Tetragonal Ag7MnAs4 from first principles

Ag7MnAs4 was derived from Li7MnAs4 (P-42m) by replacing Li by Ag.

Method
VASP relaxed the cell in PBE, with PBE PAW potentials (Mn_pv, As, Ag), a 520 eV cutoff, Gaussian smearing of 0.1 eV. A copy was also relaxed with the machine-learned potential MACE-MPA-0.

Computing times, on virtual CPUs of a shared server
Method | k-points | One run
PBE (VASP) | 5×5×6 | 2.7 min on 6 CPUs
MACE-MPA-0 | n/a | under 1 s on 1 CPU
One run is the wall time to compute the 12-atom cell from scratch, at fixed geometry with those k-points, plus any analysis of its bands, orbitals and charges, which differs between methods.

A machine-learned potential finds that this structure, once disturbed, distorts and gains at least 29 meV per atom. The density of states is a broadened average over interpolated bands, and can be 20% or more from the value at the Fermi level itself. The formation energy's elemental references include antiferromagnetic fcc Mn. The spins were started parallel, and another order may lie lower.

Properties
Method | Formation energy (eV/atom) | Spin moment per atom (μB) | Volume per atom (Å³) | Density of states within 0.4 eV of E_F (states/eV per atom)
PBE | 0.125 | 0.25 | 21.02 | 0.34
MACE-MPA-0 | 0.113 | n/a | 21.23 | n/a

It has no band gap in PBE, and the states at the Fermi level are mainly As p and Ag d.

Stability
At 0 K, MACE-MPA-0 finds it unstable, with imaginary vibration at the zone centre (down to 50i cm⁻¹). In PBE it is unstable against its elements.

Structure
data_Ag7MnAs4
_symmetry_space_group_name_H-M 'P-42m'
_symmetry_Int_Tables_number 111
_cell_length_a 6.359
_cell_length_b 6.359
_cell_length_c 6.24
_cell_angle_alpha 90
_cell_angle_beta 90
_cell_angle_gamma 90
loop_
_atom_site_label
_atom_site_fract_x
_atom_site_fract_y
_atom_site_fract_z
Ag1 0 0 0.2545
Ag2 0 0.5 0
Ag3 0 0.5 0.5
Ag4 0.5 0.5 0
Mn1 0.5 0.5 0.5
As1 0.2806 0.2806 0.2695